Relaxed structures from a DFT study of interstitial Cl in BP (F-43m)

They can include metastable forms and reference structures, such as a clean host or a free molecule. Learned potentials proposed many of the starting structures, and made any amorphous part.

A periodic cell (B64ClP64, charge +1), relaxed in r2SCAN:
129
Lattice="-9.0723 0 9.0723 0 9.0723 9.0723 -9.0723 9.0723 0" pbc="T T T"
B -6.798 4.548 2.252
B -2.294 4.545 2.28
B -9.098 11.324 2.297
P -5.636 5.702 3.337
P -7.942 7.986 3.34
P -3.385 3.405 3.37
P -10.227 10.189 3.415
B -4.449 4.578 4.44
B -6.742 6.937 4.391
B -2.276 2.273 4.532
B -0.006 4.537 4.532
B -9.061 4.563 4.505
B -9.072 9.07 4.529
B -6.802 2.307 4.553
P -5.516 3.464 5.546
P -7.862 5.89 5.468
P -3.375 5.689 5.644
P -5.65 7.982 5.635
P -10.204 7.932 5.663
P -12.478 10.205 5.665
P -7.941 10.208 5.661
P -10.209 12.475 5.664
B -6.438 4.904 6.457
B -4.529 2.299 6.791
Cl -7.835 3.92 6.793
B -2.266 4.543 6.791
B -9.03 6.807 6.78
B -4.514 6.836 6.772
B -0.009 6.802 6.798
B -2.335 9.016 6.793
B -11.336 9.073 6.796
B -6.802 9.08 6.789
B -9.074 11.342 6.796
B -4.544 11.337 6.798
B -6.809 13.608 6.799
P -10.176 5.631 7.927
P -5.615 5.743 7.934
P -12.464 7.933 7.923
P -7.933 7.947 7.927
P -3.429 7.922 7.929
P -14.752 10.212 7.915
P -10.205 10.209 7.93
P -5.677 10.206 7.933
P -12.468 12.483 7.929
P -7.942 12.474 7.932
P -10.212 14.741 7.933
P -8.293 2.988 8.42
B -11.315 6.796 9.049
B -13.599 9.084 9.047
B -4.546 4.53 9.051
B -6.825 6.799 9.061
B -2.29 6.79 9.063
B -9.069 9.077 9.062
B -4.561 9.056 9.068
B -11.337 11.347 9.062
B -6.809 11.342 9.066
B -2.324 11.311 9.095
B -9.075 13.61 9.065
B -9.109 18.098 9.084
B -9.166 4.5 9.213
B -15.851 11.25 9.164
P -12.463 5.672 10.18
P -7.944 5.653 10.22
P -10.197 7.938 10.191
P -5.69 7.93 10.212
P -14.738 7.952 10.175
P -12.471 10.214 10.191
P -7.941 10.21 10.203
P -3.444 10.184 10.222
P -14.749 12.477 10.21
P -10.206 12.477 10.201
P -5.674 12.475 10.198
P -12.491 14.733 10.203
P -7.941 14.745 10.195
P -10.235 16.982 10.215
P -10.296 3.376 10.284
P -17.041 10.147 10.253
B -13.584 6.829 11.292
B -9.074 6.808 11.337
B -4.55 6.796 11.34
B -15.867 9.075 11.325
B -11.332 9.08 11.321
B -6.817 9.077 11.345
B -2.289 9.059 11.346
B -13.604 11.347 11.329
B -9.07 11.348 11.337
B -4.555 11.342 11.345
B -15.881 13.602 11.348
B -11.349 13.604 11.331
B -9.078 15.873 11.331
P -10.207 5.671 12.467
P -7.944 7.94 12.477
P -12.463 7.952 12.451
P -14.744 10.219 12.457
P -10.204 10.212 12.466
P -5.686 10.211 12.487
P -17.019 12.47 12.477
P -12.478 12.475 12.47
P -7.933 12.49 12.464
P -14.748 14.737 12.48
P -10.219 14.743 12.461
P -12.49 17.002 12.48
B -11.328 6.821 13.589
B -6.811 6.804 13.608
B -13.595 9.097 13.581
B -9.079 9.078 13.609
B -4.548 9.073 13.612
B -15.879 11.341 13.602
B -11.35 11.335 13.597
B -13.61 13.605 13.608
B -11.345 15.87 13.608
P -10.213 7.938 14.739
P -12.482 10.206 14.734
P -14.747 12.473 14.738
P -10.239 12.451 14.745
P -17.016 14.741 14.739
P -12.475 14.735 14.744
P -14.748 17.006 14.743
P -7.958 10.197 14.771
B -6.815 9.064 15.878
B -9.264 11.137 15.943
B -11.346 13.592 15.879
B -13.608 15.874 15.872
P -10.347 10.077 17.047
P -12.488 12.464 17.011
P -14.745 14.741 17.003
P -17.023 17.001 17.009
B -13.612 13.608 18.137
B -15.879 15.877 18.135

A periodic cell (B64ClP64, net moment 1 μB), relaxed in r2SCAN:
129
Lattice="-9.0723 0 9.0723 0 9.0723 9.0723 -9.0723 9.0723 0" pbc="T T T"
B -2.269 4.53 2.273
B -9.054 6.813 2.259
B -11.329 9.075 2.279
B -9.067 11.339 2.276
P -3.405 3.395 3.403
P -5.66 5.667 3.397
P -7.925 7.947 3.402
P -10.199 10.206 3.41
B -6.798 2.269 4.538
B -4.532 4.536 4.538
B -9.025 4.56 4.513
B -11.316 6.833 4.522
B -6.78 6.819 4.533
B -2.274 6.806 4.549
B -13.604 9.072 4.541
B -9.058 9.083 4.539
B -11.339 11.339 4.539
B -9.074 13.602 4.549
P -5.666 3.403 5.673
P -7.915 5.686 5.668
P -3.406 5.67 5.681
P -10.19 7.948 5.673
P -5.657 7.954 5.686
P -12.472 10.206 5.673
P -7.93 10.205 5.685
P -10.209 12.468 5.679
B -9.059 2.28 6.798
B -6.797 4.54 6.806
B -11.204 4.665 6.752
B -13.596 6.813 6.801
B -9.066 6.803 6.799
B -4.541 6.804 6.818
B -6.894 8.984 6.786
B -15.873 9.075 6.808
B -11.336 9.074 6.805
B -13.604 11.342 6.808
B -9.076 11.333 6.812
B -11.34 13.609 6.811
B -6.79 13.598 6.821
B -9.078 15.88 6.817
Cl -4.621 10.739 7.825
P -7.931 3.407 7.941
P -10.15 5.716 7.941
P -12.466 7.94 7.94
P -14.738 10.208 7.942
P -10.213 10.201 7.948
P -12.472 12.475 7.945
P -10.208 14.742 7.948
P -5.672 5.664 7.951
P -7.988 7.886 7.964
P -3.432 7.937 7.966
P -7.939 12.448 7.952
P -6.239 9.67 8.425
B -9.072 0.009 9.069
B -11.322 2.296 9.055
B -9.067 4.535 9.078
B -15.868 6.807 9.069
B -11.336 6.801 9.073
B -6.819 6.763 9.105
B -2.268 6.811 9.076
B -13.601 9.075 9.075
B -9.11 9.058 9.096
B -15.872 11.344 9.075
B -11.337 11.344 9.078
B -13.604 13.61 9.081
B -9.065 13.607 9.071
B -6.947 11.307 9.183
B -4.579 8.876 9.269
P -10.199 3.402 10.214
P -7.947 5.645 10.23
P -12.47 5.662 10.203
P -14.736 7.941 10.206
P -10.224 7.925 10.224
P -17.007 10.21 10.207
P -12.468 10.208 10.21
P -3.403 10.181 10.23
P -5.664 12.438 10.176
P -14.739 12.476 10.212
P -10.198 12.475 10.21
P -12.472 14.746 10.215
P -7.924 14.74 10.2
P -10.201 17.017 10.206
P -5.703 7.814 10.341
P -8.023 10.183 10.297
B -13.603 6.804 11.338
B -15.869 9.08 11.339
B -13.598 11.348 11.338
B -4.537 11.326 11.342
B -11.322 13.626 11.326
B -6.779 13.601 11.318
B -9.08 6.795 11.358
B -6.831 9.046 11.393
B -11.34 9.076 11.351
B -9.092 11.348 11.374
B -15.871 13.599 11.36
B -13.6 15.824 11.406
P -12.449 12.494 12.449
P -10.213 5.664 12.489
P -12.474 7.94 12.482
P -7.955 7.92 12.516
P -14.735 10.216 12.471
P -10.18 10.212 12.463
P -5.673 10.197 12.484
P -17.008 12.467 12.489
P -7.916 12.477 12.462
P -14.733 14.732 12.496
P -10.185 14.757 12.465
P -12.468 17.012 12.479
B -11.251 11.379 13.529
B -13.597 9.104 13.608
B -9.082 9.074 13.629
B -15.859 11.34 13.618
B -13.58 13.647 13.579
B -15.875 15.862 13.632
P -12.358 10.27 14.602
P -7.932 10.209 14.745
P -10.147 12.508 14.712
P -14.729 12.551 14.675
P -12.44 14.785 14.723
P -14.739 17.011 14.747
P -10.223 7.944 14.763
P -17.015 14.732 14.763
B -13.262 11.703 15.516
B -11.363 9.112 15.879
P -12.286 12.673 16.922
P -10.201 10.224 17.006
P -14.731 14.748 17.005
P -17.008 17.014 17.014
B -13.583 13.608 18.102

A periodic cell (B64ClP64, net moment 1 μB), relaxed in r2SCAN:
129
Lattice="-9.0723 0 9.0723 0 9.0723 9.0723 -9.0723 9.0723 0" pbc="T T T"
B -0.007 2.268 2.266
B -4.538 6.799 2.268
B -6.813 9.065 2.27
P -3.4 3.406 3.394
P -5.674 5.666 3.398
P -7.945 7.933 3.404
P -10.211 10.203 3.397
B -4.515 0.018 4.514
B -6.789 2.291 4.514
B -2.269 2.266 4.526
B -4.539 4.537 4.528
B -6.805 6.801 4.534
B -9.077 9.073 4.534
B -4.537 9.063 4.539
B -6.814 11.341 4.538
P -5.67 3.4 5.664
P -3.417 5.643 5.685
P -7.939 5.668 5.667
P -10.21 7.939 5.667
P -5.671 7.931 5.673
P -12.477 10.207 5.663
P -7.948 10.208 5.673
P -10.235 12.459 5.68
B -6.773 0.032 6.776
B -4.596 2.209 6.795
B -9.066 2.274 6.792
B -6.806 4.533 6.798
B -13.604 6.812 6.791
B -9.074 6.805 6.799
B -4.537 6.791 6.806
B -11.346 9.073 6.799
B -6.806 9.074 6.799
B -9.089 11.343 6.805
B -11.545 13.407 6.84
Cl -9.876 15.019 6.848
P -7.94 3.401 7.933
P -10.207 5.67 7.933
P -5.678 5.66 7.939
P -12.476 7.937 7.933
P -7.939 7.939 7.933
P -3.375 7.91 7.925
P -14.76 10.189 7.928
P -10.218 10.2 7.94
P -5.669 10.211 7.927
P -7.971 12.507 7.926
P -12.605 12.345 7.973
P -10.72 14.238 8.516
B -4.516 9.072 9.044
B -6.81 11.366 9.044
B -11.335 2.272 9.062
B -6.821 2.252 9.067
B -13.607 4.544 9.062
B -9.073 4.537 9.067
B -4.583 4.509 9.092
B -11.341 6.806 9.067
B -6.803 6.806 9.064
B -13.626 9.057 9.068
B -9.073 9.076 9.064
B -0.008 9.064 9.057
B -11.37 11.295 9.094
B -6.814 15.869 9.058
B -9.085 13.514 9.193
B -11.437 15.874 9.185
P -10.206 3.405 10.202
P -12.473 5.671 10.203
P -7.937 5.672 10.198
P -14.754 7.926 10.208
P -10.206 7.941 10.198
P -5.655 7.942 10.181
P -17.024 10.195 10.207
P -12.495 10.174 10.219
P -7.936 10.224 10.181
P -3.394 10.207 10.191
P -14.774 12.455 10.217
P -5.673 12.485 10.191
P -7.958 14.737 10.205
P -10.213 16.993 10.203
P -10.23 12.404 10.276
P -12.543 14.721 10.27
B -11.335 4.544 11.339
B -6.814 4.536 11.339
B -9.063 6.815 11.325
B -4.55 6.813 11.343
B -11.343 9.062 11.342
B -6.78 9.099 11.289
B -2.262 9.072 11.328
B -13.623 11.328 11.347
B -9.066 11.325 11.347
B -4.529 11.351 11.319
B -6.806 13.617 11.33
B -9.08 15.872 11.344
B -11.36 13.591 11.378
P -7.904 7.974 12.412
P -10.204 10.236 12.432
P -14.71 14.746 12.428
P -10.194 5.683 12.467
P -12.473 7.929 12.48
P -14.752 10.197 12.481
P -5.658 10.221 12.451
P -17.019 12.475 12.476
P -12.489 12.46 12.492
P -7.939 12.479 12.462
P -10.213 14.737 12.481
P -12.471 17.012 12.46
B -6.693 6.853 13.487
B -9.028 9.179 13.494
B -9.057 4.566 13.607
B -11.31 6.818 13.614
B -11.339 11.335 13.605
B -13.616 13.613 13.604
B -9.071 13.608 13.604
B -11.343 15.88 13.604
P -10.126 8.109 14.592
P -16.833 14.828 14.581
P -12.471 10.199 14.739
P -7.918 10.241 14.712
P -14.752 12.48 14.738
P -10.206 12.475 14.735
P -12.475 14.744 14.735
P -14.708 17.032 14.71
B -8.705 7.173 15.524
B -11.301 9.07 15.858
B -13.608 11.345 15.869
B -11.341 13.61 15.868
B -15.882 13.654 15.856
P -10.198 10.211 17.001
P -12.473 12.478 17.003
P -14.739 14.753 17
P -16.942 17.079 17

A periodic cell (B27ClP27, net moment 1 μB), relaxed in r2SCAN with forces of up to 0.11 eV/Å left:
55
Lattice="-6.8043 0 6.8043 0 6.8043 6.8043 -6.8043 6.8043 0" pbc="T T T"
B -4.529 4.523 0.022
B -4.507 2.265 2.303
B -6.786 4.543 2.302
B -2.24 4.517 2.276
B -4.534 6.81 2.276
B -8.899 6.957 2.303
P -3.368 3.394 3.426
P -5.658 5.683 3.426
P -7.85 8.008 3.659
P -6.254 9.602 3.723
B -4.509 4.542 4.543
B -9.011 4.554 4.59
B -11.299 6.848 4.59
B -6.768 6.757 4.648
B -2.257 6.794 4.552
B -4.611 8.95 4.626
B -9.099 9.087 4.649
B -6.903 11.245 4.629
P -5.659 3.392 5.619
P -7.93 5.661 5.683
P -3.381 5.67 5.698
P -10.195 7.926 5.685
P -5.643 7.853 5.81
P -8.003 10.21 5.81
B -6.834 4.567 6.703
B -11.289 9.024 6.705
B -9.043 2.274 6.811
B -13.581 6.813 6.811
B -9.066 6.79 6.835
B -4.471 6.777 6.892
B -6.807 9.048 6.889
B -9.078 11.384 6.892
P -5.721 5.661 7.819
P -10.192 10.137 7.821
P -7.893 3.452 7.885
P -12.404 7.962 7.885
P -10.199 5.655 7.955
P -7.946 7.909 7.996
P -3.344 7.961 7.98
P -5.653 10.201 7.973
P -7.893 12.512 7.979
B -5.003 4.047 8.489
B -6.224 2.826 8.674
B -6.776 6.74 9.099
B -9.114 9.079 9.1
P -7.927 5.621 10.234
P -10.235 7.928 10.233
P -5.638 7.908 10.205
P -7.947 10.215 10.205
Cl -11.38 11.293 10.151
P -9.887 12.773 10.389
B -6.799 9.056 11.318
P -7.922 7.933 12.469
P -10.22 10.192 12.477
P -12.469 12.44 12.478

A periodic cell (B64ClP64, net moment 1 μB), relaxed in r2SCAN:
129
Lattice="-9.0723 0 9.0723 0 9.0723 9.0723 -9.0723 9.0723 0" pbc="T T T"
B -6.812 6.794 0.018
B -4.5 2.284 2.292
B -6.797 4.536 2.293
B -9.071 6.81 2.294
B -4.533 6.804 2.273
B -11.322 9.109 2.293
B -6.804 9.074 2.273
P -3.357 3.435 3.427
P -5.658 5.676 3.417
P -7.934 7.952 3.417
P -10.175 10.256 3.43
B -4.453 0.083 4.521
B -6.79 2.266 4.547
B -9.073 4.535 4.545
B -11.342 6.818 4.548
B -6.798 6.81 4.545
B -4.516 4.544 4.552
B -9.063 9.092 4.552
B -11.241 11.441 4.581
P -5.655 3.407 5.675
P -7.935 5.675 5.67
P -3.382 5.668 5.688
P -5.663 7.948 5.675
P -10.203 7.956 5.675
P -7.944 10.23 5.687
P -12.4 10.281 5.706
P -10.176 12.51 5.917
P -8.552 14.133 5.95
B -6.796 4.537 6.795
B -9.07 6.811 6.796
B -4.521 6.811 6.805
B -11.32 9.078 6.83
B -6.797 9.088 6.805
B -2.258 9.062 6.804
B -4.546 11.35 6.805
B -13.601 11.358 6.83
B -13.539 6.832 6.878
B -15.847 9.139 6.876
B -9.064 11.285 6.915
B -6.904 13.479 6.88
B -11.395 13.614 6.917
B -9.201 15.775 6.876
P -7.932 3.395 7.916
P -10.215 5.679 7.916
P -5.658 5.675 7.925
P -7.936 7.952 7.924
P -12.443 7.948 7.98
P -3.394 7.946 7.952
P -14.735 10.24 7.98
P -10.203 10.189 7.985
P -5.665 10.215 7.952
P -12.496 12.479 7.985
P -7.937 12.389 8.069
P -10.292 14.744 8.07
B -9.076 4.53 9.028
B -6.79 6.818 9.04
B -11.334 2.273 9.061
B -6.803 2.266 9.066
B -4.533 4.545 9.076
B -11.34 6.806 9.065
B -13.604 9.075 9.096
B -9.064 9.073 9.076
B -4.523 9.084 9.074
B -11.345 11.335 9.105
B -6.781 11.305 9.146
B -9.088 13.589 9.141
B -4.544 13.609 9.076
B -11.374 15.9 9.149
B -9.072 18.134 9.076
P -7.938 5.676 10.124
P -10.244 7.97 10.135
P -14.712 12.441 10.133
P -10.198 3.412 10.188
P -12.471 5.678 10.208
P -14.745 7.938 10.215
P -5.659 7.952 10.191
P -17.007 10.212 10.209
P -12.477 10.207 10.235
P -7.928 10.198 10.236
P -3.386 10.224 10.213
P -5.653 12.48 10.24
P -7.939 14.744 10.238
P -12.485 14.756 10.236
P -10.202 17.031 10.242
P -10.221 12.463 10.259
B -6.743 4.471 11.169
B -9.143 6.869 11.169
B -9.059 2.3 11.337
B -11.307 4.55 11.336
B -4.529 6.828 11.331
B -11.339 9.065 11.345
B -6.781 9.079 11.33
B -13.616 11.343 11.347
B -9.068 11.324 11.373
B -11.356 13.612 11.374
P -8.014 7.956 12.293
P -14.728 14.671 12.294
P -10.162 5.75 12.389
P -16.929 12.524 12.387
P -12.47 7.932 12.48
P -14.751 10.213 12.48
P -10.202 10.186 12.498
P -5.653 10.225 12.479
P -12.497 12.482 12.499
P -7.932 12.473 12.493
P -10.211 14.752 12.493
P -12.458 17.032 12.48
B -7.263 6.346 12.964
B -8.484 5.12 13.158
B -11.32 6.791 13.602
B -9.044 9.018 13.606
B -13.606 9.074 13.61
B -11.345 11.335 13.618
B -15.888 11.361 13.601
B -13.662 13.636 13.61
Cl -15.928 15.831 14.648
P -12.478 10.206 14.75
P -7.914 10.184 14.738
P -10.209 12.474 14.745
P -12.497 14.771 14.74
P -10.201 7.9 14.752
P -14.785 12.483 14.753
P -14.431 17.323 14.982
B -9.066 11.322 15.863
B -11.357 13.614 15.863
P -10.2 10.2 17.006
P -12.483 12.483 17.007
P -14.778 14.729 17.018
P -17.024 16.975 17.015

A periodic cell (B27ClP27, charge +1), relaxed in HSE06:
55
Lattice="-6.8043 0 6.8043 0 6.8043 6.8043 -6.8043 6.8043 0" pbc="T T T"
Cl -6.571 7.056 1.16
B -4.525 2.279 2.259
P -3.392 3.412 3.376
P -5.648 5.715 3.373
P -7.895 7.962 3.375
B -4.544 0.018 4.536
B -6.787 2.259 4.536
B -2.251 2.257 4.497
B -0.011 4.539 4.537
B -4.548 4.553 4.496
B -6.778 6.831 4.529
B -2.267 6.791 4.534
B -9.051 4.556 4.552
P -5.671 3.432 5.638
P -3.437 5.671 5.638
P -10.174 7.938 5.637
P -7.937 10.174 5.64
P -7.911 5.697 5.655
P -5.652 7.957 5.665
B -0.329 6.474 6.462
B -4.46 2.341 6.702
B -2.381 4.425 6.718
B -9.033 2.263 6.83
B -11.343 4.574 6.829
B -6.782 4.563 6.799
B -9.046 6.825 6.799
B -4.529 6.817 6.802
B -6.793 9.079 6.802
P -7.888 3.428 7.935
P -10.18 5.718 7.934
P -5.656 5.692 7.933
P -3.394 7.943 7.927
P -7.918 7.952 7.932
P -5.665 10.214 7.926
P -8.161 12.25 7.905
P -10.197 10.217 7.985
P -11.977 8.433 8.237
B -9.058 4.549 9.065
B -4.529 4.585 9.104
B -6.793 6.816 9.073
B -2.276 6.801 9.058
B -9.024 9.08 9.101
B -6.808 11.332 9.055
B -11.164 6.881 9.177
B -13.528 9.253 9.178
P -7.928 5.679 10.192
P -5.658 7.95 10.19
P -7.914 10.223 10.216
P -10.19 12.499 10.218
P -10.109 7.973 10.288
P -12.439 10.305 10.29
B -11.304 9.108 11.386
P -7.989 7.937 12.401
P -12.47 12.428 12.404
P -10.173 10.237 12.51

A periodic cell (B27ClP27, net moment 1 μB), relaxed in HSE06:
55
Lattice="-6.8043 0 6.8043 0 6.8043 6.8043 -6.8043 6.8043 0" pbc="T T T"
Cl -6.504 7.114 1.105
B -4.526 2.278 2.255
P -3.395 3.409 3.381
P -5.654 5.707 3.376
P -7.904 7.955 3.378
B -4.54 0.013 4.531
B -2.264 2.245 4.505
B -6.792 2.263 4.532
B -4.56 4.542 4.504
B -0.007 4.532 4.531
B -9.053 4.556 4.543
B -6.785 6.824 4.531
B -2.273 6.795 4.528
P -3.431 5.659 5.636
P -7.947 10.178 5.635
P -5.672 3.414 5.652
P -7.918 5.69 5.659
P -10.193 7.938 5.651
P -5.654 7.955 5.662
B -0.324 6.476 6.456
B -4.469 2.334 6.73
B -2.372 4.428 6.729
B -9.032 2.261 6.825
B -11.346 4.575 6.823
B -6.786 4.554 6.804
B -9.055 6.823 6.803
B -4.529 6.81 6.795
B -6.798 9.079 6.795
P -7.885 3.412 7.946
P -10.198 5.723 7.945
P -5.653 5.687 7.933
P -3.394 7.939 7.922
P -7.922 7.954 7.931
P -5.667 10.214 7.921
P -8.129 12.282 7.873
P -10.199 10.213 7.96
P -11.899 8.52 8.382
B -2.263 6.801 9.044
B -6.807 11.344 9.042
B -9.064 4.545 9.058
B -4.52 4.58 9.095
B -6.796 6.812 9.069
B -9.026 9.089 9.093
B -11.189 6.863 9.204
B -13.551 9.228 9.207
P -7.932 5.675 10.189
P -5.66 7.948 10.187
P -7.909 10.226 10.203
P -10.187 12.502 10.204
P -10.115 7.975 10.28
P -12.437 10.298 10.283
B -11.305 9.107 11.386
P -7.99 7.931 12.391
P -12.476 12.425 12.39
P -10.174 10.237 12.505

A periodic cell (B27ClP27, charge -1), relaxed in HSE06:
55
Lattice="-6.8043 0 6.8043 0 6.8043 6.8043 -6.8043 6.8043 0" pbc="T T T"
B -4.524 4.528 0.024
B -4.506 2.266 2.295
B -6.786 4.544 2.293
B -2.239 4.519 2.282
B -4.532 6.811 2.283
B -8.922 6.933 2.262
P -3.365 3.389 3.425
P -5.663 5.684 3.425
P -7.885 7.971 3.586
P -6.257 9.6 3.76
B -4.516 4.534 4.54
B -9.015 4.571 4.574
B -11.281 6.846 4.575
B -6.783 6.761 4.632
B -2.255 6.797 4.56
B -4.602 8.954 4.641
B -9.093 9.071 4.632
B -6.901 11.253 4.644
P -5.658 3.392 5.641
P -7.929 5.662 5.675
P -3.386 5.663 5.695
P -10.191 7.929 5.676
P -5.649 7.853 5.793
P -8.002 10.205 5.794
B -6.843 4.575 6.719
B -11.279 9.015 6.722
B -9.038 2.288 6.81
B -13.565 6.818 6.81
B -9.063 6.792 6.832
B -4.484 6.776 6.882
B -6.808 9.046 6.883
B -9.078 11.371 6.883
P -5.714 5.654 7.834
P -10.198 10.147 7.837
P -7.887 3.446 7.9
P -12.407 7.97 7.901
P -10.196 5.659 7.956
P -7.945 7.91 7.998
P -3.348 7.962 7.959
P -5.655 10.2 7.964
P -7.892 12.509 7.958
B -5 4.051 8.543
B -6.224 2.827 8.704
B -6.774 6.741 9.105
B -9.113 9.082 9.105
P -7.925 5.622 10.243
P -10.233 7.931 10.242
P -5.632 7.91 10.206
P -7.945 10.221 10.206
Cl -11.433 11.248 10.22
P -9.868 12.791 10.342
B -6.791 9.063 11.318
P -7.914 7.939 12.473
P -10.206 10.21 12.47
P -12.451 12.455 12.471

A periodic cell (B27ClP27, net moment 1 μB), relaxed in HSE06:
55
Lattice="-6.8043 0 6.8043 0 6.8043 6.8043 -6.8043 6.8043 0" pbc="T T T"
Cl -6.723 6.88 1.11
B -4.515 2.291 2.265
B -6.812 4.481 2.332
B -9.126 6.799 2.335
P -3.38 3.424 3.39
P -5.65 5.71 3.391
P -7.898 7.959 3.39
B -4.513 0.025 4.534
B -6.781 2.289 4.536
B -4.522 4.57 4.523
B -6.778 6.83 4.545
B -9.037 9.087 4.522
B -9.056 4.552 4.567
P -3.39 5.7 5.647
P -10.17 7.954 5.649
P -7.907 10.221 5.647
P -5.656 3.436 5.651
P -7.915 5.694 5.668
P -5.645 7.965 5.67
B -4.469 2.334 6.737
B -2.299 4.508 6.742
B -9.028 2.26 6.826
B -11.348 4.582 6.824
B -6.775 4.564 6.806
B -9.045 6.833 6.806
B -4.515 6.823 6.806
B -6.787 9.094 6.806
P -7.889 3.422 7.934
P -10.187 5.719 7.934
P -5.644 5.692 7.937
P -3.379 7.939 7.94
P -7.917 7.965 7.937
P -5.671 10.231 7.939
P -10.182 10.232 7.968
P -12.083 8.328 8.178
P -8.271 12.146 8.174
B -9.053 4.556 9.062
B -6.781 6.828 9.067
B -11.219 6.873 9.149
B -9.036 9.091 9.097
B -13.538 9.196 9.145
B -11.323 11.376 9.097
P -7.916 5.691 10.184
P -10.143 7.968 10.243
P -5.648 7.961 10.197
P -7.916 10.201 10.245
P -12.444 10.269 10.242
P -10.211 12.497 10.245
B -6.779 4.543 11.311
B -9.066 6.828 11.311
B -11.307 9.106 11.368
P -7.975 7.984 12.36
P -12.422 12.442 12.357
P -10.183 10.23 12.511
B -7.017 6.587 13.081

A periodic cell (B27ClP27, charge +1), relaxed in DD-RSH-CAM:
55
Lattice="-6.8043 0 6.8043 0 6.8043 6.8043 -6.8043 6.8043 0" pbc="T T T"
Cl -6.573 7.054 1.163
B -4.525 2.279 2.26
P -3.392 3.412 3.376
P -5.648 5.716 3.373
P -7.895 7.962 3.375
B -4.544 0.019 4.536
B -6.787 2.259 4.535
B -2.25 2.258 4.497
B -0.01 4.539 4.538
B -4.547 4.554 4.496
B -6.779 6.831 4.53
B -2.267 6.792 4.534
B -9.052 4.556 4.552
P -5.671 3.433 5.637
P -3.437 5.672 5.638
P -10.173 7.937 5.636
P -7.936 10.174 5.64
P -7.911 5.696 5.654
P -5.652 7.957 5.665
B -0.328 6.475 6.463
B -4.461 2.34 6.699
B -2.38 4.426 6.718
B -9.033 2.263 6.831
B -11.343 4.573 6.83
B -6.782 4.563 6.799
B -9.046 6.825 6.799
B -4.529 6.817 6.803
B -6.792 9.079 6.803
P -7.888 3.427 7.934
P -10.18 5.717 7.933
P -5.656 5.692 7.933
P -3.394 7.943 7.927
P -7.918 7.952 7.932
P -5.665 10.213 7.927
P -8.161 12.25 7.909
P -10.198 10.216 7.986
P -11.976 8.433 8.236
B -9.058 4.549 9.065
B -4.53 4.585 9.104
B -6.793 6.816 9.073
B -2.276 6.802 9.059
B -9.024 9.079 9.102
B -6.807 11.332 9.056
B -11.165 6.879 9.176
B -13.53 9.252 9.177
P -7.928 5.68 10.192
P -5.658 7.95 10.189
P -7.914 10.223 10.216
P -10.19 12.499 10.218
P -10.11 7.972 10.286
P -12.439 10.304 10.289
B -11.305 9.107 11.386
P -7.988 7.938 12.402
P -12.469 12.429 12.405
P -10.174 10.237 12.508

A periodic cell (B27ClP27, net moment 1 μB), relaxed in DD-RSH-CAM:
55
Lattice="-6.8043 0 6.8043 0 6.8043 6.8043 -6.8043 6.8043 0" pbc="T T T"
Cl -6.506 7.112 1.11
B -4.526 2.279 2.256
P -3.395 3.41 3.381
P -5.654 5.708 3.376
P -7.904 7.955 3.378
B -4.54 0.014 4.531
B -2.263 2.246 4.505
B -6.791 2.263 4.532
B -4.559 4.542 4.505
B -0.006 4.532 4.531
B -9.053 4.555 4.543
B -6.786 6.824 4.532
B -2.273 6.796 4.528
P -3.431 5.66 5.635
P -10.192 7.938 5.65
P -7.946 10.179 5.634
P -5.673 3.416 5.651
P -7.919 5.69 5.657
P -5.654 7.955 5.662
B -0.322 6.478 6.458
B -4.469 2.334 6.727
B -2.37 4.429 6.729
B -9.033 2.261 6.826
B -11.347 4.575 6.823
B -6.786 4.555 6.804
B -9.054 6.822 6.803
B -4.529 6.81 6.796
B -6.798 9.079 6.796
P -7.886 3.412 7.946
P -10.198 5.723 7.944
P -5.653 5.687 7.933
P -3.394 7.94 7.922
P -7.922 7.954 7.931
P -5.667 10.213 7.921
P -8.128 12.283 7.877
P -10.199 10.214 7.96
P -11.901 8.518 8.377
B -2.264 6.802 9.046
B -6.805 11.343 9.043
B -9.064 4.545 9.059
B -4.521 4.579 9.095
B -6.796 6.812 9.069
B -9.027 9.088 9.094
B -11.191 6.862 9.203
B -13.553 9.226 9.207
P -7.931 5.675 10.189
P -5.66 7.948 10.186
P -7.91 10.226 10.203
P -10.188 12.502 10.203
P -10.116 7.974 10.279
P -12.438 10.297 10.281
B -11.306 9.106 11.386
P -7.989 7.932 12.392
P -12.475 12.426 12.391
P -10.175 10.237 12.504

A periodic cell (B27ClP27, charge -1), relaxed in DD-RSH-CAM:
55
Lattice="-6.8043 0 6.8043 0 6.8043 6.8043 -6.8043 6.8043 0" pbc="T T T"
B -4.524 4.528 0.024
B -4.506 2.266 2.295
B -6.786 4.544 2.294
B -2.239 4.52 2.283
B -4.531 6.811 2.284
B -8.923 6.931 2.261
P -3.365 3.39 3.425
P -5.663 5.684 3.425
P -7.884 7.972 3.583
P -6.259 9.597 3.761
B -4.517 4.534 4.541
B -9.015 4.57 4.574
B -11.281 6.845 4.575
B -6.784 6.761 4.632
B -2.255 6.797 4.561
B -4.6 8.956 4.64
B -9.092 9.07 4.632
B -6.898 11.255 4.644
P -5.658 3.392 5.643
P -7.929 5.662 5.674
P -3.386 5.663 5.694
P -10.191 7.93 5.675
P -5.648 7.855 5.791
P -8 10.205 5.792
B -6.844 4.576 6.72
B -11.279 9.014 6.723
B -9.038 2.287 6.81
B -13.565 6.818 6.811
B -9.063 6.792 6.831
B -4.485 6.777 6.882
B -6.808 9.046 6.882
B -9.077 11.37 6.883
P -5.713 5.654 7.834
P -10.197 10.148 7.838
P -7.888 3.446 7.901
P -12.408 7.969 7.902
P -10.196 5.659 7.955
P -7.945 7.91 7.996
P -3.349 7.961 7.959
P -5.655 10.2 7.963
P -7.892 12.508 7.957
B -5 4.05 8.545
B -6.225 2.826 8.705
B -6.774 6.742 9.106
B -9.113 9.082 9.105
P -7.925 5.623 10.243
P -10.232 7.932 10.242
P -5.632 7.91 10.206
P -7.945 10.221 10.206
Cl -11.431 11.25 10.221
P -9.872 12.788 10.341
B -6.791 9.063 11.32
P -7.915 7.939 12.474
P -10.205 10.211 12.47
P -12.45 12.456 12.471
